Relaxed structures: Sc4InN5

Biaxial strain was applied to Sc4InN5 in the (001) plane. Positive strain is tensile. Indices refer to the conventional cell of the ordered crystal (Immm). On the cubic axes of the simpler crystal in which Sc and In aren't told apart, (001) is of the type {110}. The atoms and the rest of the lattice relaxed, so that the only stress is the imposed one.

Sc4InN5 (Immm), -1.5% biaxial strain in the (001) plane, relaxed in r2SCAN (VASP):
{"group": "Immm", "cell": {"a": 3.17, "b": 4.475, "c": 16.158}, "sites": [["In", "2a", 0, 0, 0], ["N", "2d", 0, 0.5, 0], ["N", "4j", 0, 0.5, 0.1991], ["N", "4j", 0, 0.5, 0.3948], ["Sc", "4i", 0, 0, 0.2005], ["Sc", "4i", 0, 0, 0.3991]]}

Sc4InN5 (Immm), -1.5% biaxial strain in the (001) plane, relaxed in PBEsol (VASP):
{"group": "Immm", "cell": {"a": 3.15, "b": 4.444, "c": 16.05}, "sites": [["In", "2a", 0, 0, 0], ["N", "2d", 0, 0.5, 0], ["N", "4j", 0, 0.5, 0.1989], ["N", "4j", 0, 0.5, 0.394], ["Sc", "4i", 0, 0, 0.2007], ["Sc", "4i", 0, 0, 0.3989]]}

Sc4InN5 (Immm), +1.5% biaxial strain in the (001) plane, relaxed in r2SCAN (VASP):
{"group": "Immm", "cell": {"a": 3.267, "b": 4.612, "c": 15.912}, "sites": [["In", "2a", 0, 0, 0], ["N", "2d", 0, 0.5, 0], ["N", "4j", 0, 0.5, 0.199], ["N", "4j", 0, 0.5, 0.3952], ["Sc", "4i", 0, 0, 0.2002], ["Sc", "4i", 0, 0, 0.3993]]}

Sc4InN5 (Immm), +1.5% biaxial strain in the (001) plane, relaxed in PBEsol (VASP):
{"group": "Immm", "cell": {"a": 3.246, "b": 4.579, "c": 15.792}, "sites": [["In", "2a", 0, 0, 0], ["N", "2d", 0, 0.5, 0], ["N", "4j", 0, 0.5, 0.1988], ["N", "4j", 0, 0.5, 0.3944], ["Sc", "4i", 0, 0, 0.2002], ["Sc", "4i", 0, 0, 0.3991]]}

Sc4InN5 (Immm), +3% biaxial strain in the (001) plane, relaxed in r2SCAN (VASP):
{"group": "Immm", "cell": {"a": 3.315, "b": 4.68, "c": 15.811}, "sites": [["In", "2a", 0, 0, 0], ["N", "2d", 0, 0.5, 0], ["N", "4j", 0, 0.5, 0.1989], ["N", "4j", 0, 0.5, 0.3953], ["Sc", "4i", 0, 0, 0.2], ["Sc", "4i", 0, 0, 0.3993]]}

Sc4InN5 (Immm), +3% biaxial strain in the (001) plane, relaxed in PBEsol (VASP):
{"group": "Immm", "cell": {"a": 3.294, "b": 4.647, "c": 15.686}, "sites": [["In", "2a", 0, 0, 0], ["N", "2d", 0, 0.5, 0], ["N", "4j", 0, 0.5, 0.1987], ["N", "4j", 0, 0.5, 0.3946], ["Sc", "4i", 0, 0, 0.2], ["Sc", "4i", 0, 0, 0.3992]]}

Sc4InN5 (Immm), +3% biaxial strain in the (001) plane, other dimensions held, relaxed in r2SCAN (VASP):
{"group": "Immm", "cell": {"a": 3.315, "b": 4.68, "c": 16.027}, "sites": [["In", "2a", 0, 0, 0], ["N", "2d", 0, 0.5, 0], ["N", "4j", 0, 0.5, 0.1989], ["N", "4j", 0, 0.5, 0.3952], ["Sc", "4i", 0, 0, 0.2], ["Sc", "4i", 0, 0, 0.3992]]}

Sc4InN5 (Immm), +3% biaxial strain in the (001) plane, other dimensions held, relaxed in PBEsol (VASP):
{"group": "Immm", "cell": {"a": 3.294, "b": 4.647, "c": 15.913}, "sites": [["In", "2a", 0, 0, 0], ["N", "2d", 0, 0.5, 0], ["N", "4j", 0, 0.5, 0.1988], ["N", "4j", 0, 0.5, 0.3944], ["Sc", "4i", 0, 0, 0.2001], ["Sc", "4i", 0, 0, 0.3991]]}
